Relaxed structures: PdNiSn2

In PdNiSn2, every Pd atom was replaced by Cu, Ag or Au. Each began in the structure of PdNiSn2, and the atoms and the lattice relaxed within its symmetry.

CuNiSn2 (P-3m1), relaxed in PBE (GPAW):
{"group": "P-3m1", "cell": {"a": 4.058, "c": 5.132}, "sites": [["Cu", "1b", 0, 0, 0.5], ["Ni", "1a", 0, 0, 0], ["Sn", "2d", "1/3", "2/3", 0.2326]]}

AuNiSn2 (P-3m1), held on the lattice of PdNiSn2, relaxed in PBE (GPAW):
{"group": "P-3m1", "cell": {"a": 4.055, "c": 5.349}, "sites": [["Au", "1b", 0, 0, 0.5], ["Ni", "1a", 0, 0, 0], ["Sn", "2d", "1/3", "2/3", 0.2112]]}
